Relaxed structures: Au2SnBi2

In Au2SnBi2, one Au atom in 12 (7-fold site) was replaced by Cd or Hg. All runs used one cell of 30 atoms, in which the atoms and the lattice relaxed.

Au2SnBi2 (P-1), relaxed in PBEsol:
{"group": "P-1", "cell": {"a": 4.307, "b": 5.733, "c": 10.525, "alpha": 90.96, "beta": 90.23, "gamma": 90.51}, "sites": [["Au", "2i", 0.2486, 0.8334, 0.5123], ["Au", "2i", 0.2515, 0.7719, 0.1316], ["Bi", "2i", 0.2503, 0.2562, 0.0496], ["Bi", "2i", 0.2537, 0.4154, 0.3549], ["Sn", "2i", 0.246, 0.1599, 0.7034]]}

Au2SnBi2 (P-1), relaxed in r2SCAN:
{"group": "P-1", "cell": {"a": 4.312, "b": 5.787, "c": 10.846, "alpha": 90.81, "beta": 90.23, "gamma": 90.04}, "sites": [["Au", "2i", 0.248, 0.2253, 0.8732], ["Au", "2i", 0.2534, 0.1631, 0.4675], ["Bi", "2i", 0.2415, 0.5399, 0.6443], ["Bi", "2i", 0.2499, 0.7435, 0.952], ["Sn", "2i", 0.2548, 0.8433, 0.2861]]}

Cd substituting for Au (7-fold site) in Au2SnBi2 (P-1), 1 in 12, relaxed in PBEsol:
30
Lattice="-5.9192 4.1129 -0.3938 5.9256 8.2316 0.3836 -0.3727 -4.1053 -10.5558" pbc="T T T"
Bi -4.731 1.267 -9.933
Bi 1.194 1.077 -9.813
Bi 1.146 4.836 -9.62
Au -1.839 5.202 -9.441
Au -1.735 1.057 -9.255
Au 4.107 5.105 -9.023
Sn -0.755 7.185 -7.732
Sn -0.814 -1.077 -7.633
Sn -0.837 3.169 -7.586
Bi -3.527 1.077 -6.88
Bi 2.357 1.042 -6.615
Bi 2.36 5.103 -6.582
Au -5.182 3.139 -5.675
Au 0.76 7.195 -5.357
Au -1.171 5.118 -5.338
Au -1.195 1.109 -5.16
Au 0.781 3.066 -5.235
Au 4.784 5.137 -5.001
Bi -2.69 7.204 -4.026
Bi -2.854 3.168 -3.905
Bi 3.155 7.173 -3.72
Sn 0.376 5.083 -2.975
Sn 0.406 9.28 -3.037
Sn 0.456 1.041 -2.933
Au 1.415 7.187 -1.366
Cd -4.435 3.061 -1.264
Au 1.521 3.07 -1.238
Bi -1.384 3.14 -0.759
Bi -1.507 7.155 -0.806
Bi 4.342 7.218 -0.582

Hg substituting for Au (7-fold site) in Au2SnBi2 (P-1), 1 in 12, relaxed in PBEsol:
30
Lattice="-5.9245 4.1191 -0.4061 5.9216 8.2259 0.354 -0.3674 -4.0691 -10.5419" pbc="T T T"
Bi -4.762 1.317 -9.928
Bi 1.189 1.11 -9.807
Bi 1.132 4.886 -9.646
Au -1.847 5.247 -9.472
Au -1.749 1.073 -9.244
Au 4.094 5.149 -9.039
Sn -0.801 7.226 -7.766
Sn -0.782 -1.023 -7.577
Sn -0.819 3.202 -7.609
Bi -3.554 1.141 -6.889
Bi 2.376 1.025 -6.612
Bi 2.347 5.105 -6.609
Au -5.167 3.162 -5.564
Au 0.753 7.227 -5.441
Au -1.153 5.147 -5.344
Au -1.182 1.097 -5.224
Au 0.791 3.063 -5.249
Au 4.777 5.175 -5.037
Bi -2.683 7.239 -4.043
Bi -2.755 3.165 -3.923
Bi 3.11 7.201 -3.756
Sn 0.365 9.278 -3.057
Sn 0.405 5.075 -2.994
Sn 0.442 1.037 -2.942
Au 1.4 7.188 -1.383
Hg -4.434 3.076 -1.309
Au 1.527 3.059 -1.247
Bi -1.372 3.133 -0.771
Bi -1.519 7.138 -0.814
Bi 4.314 7.223 -0.614
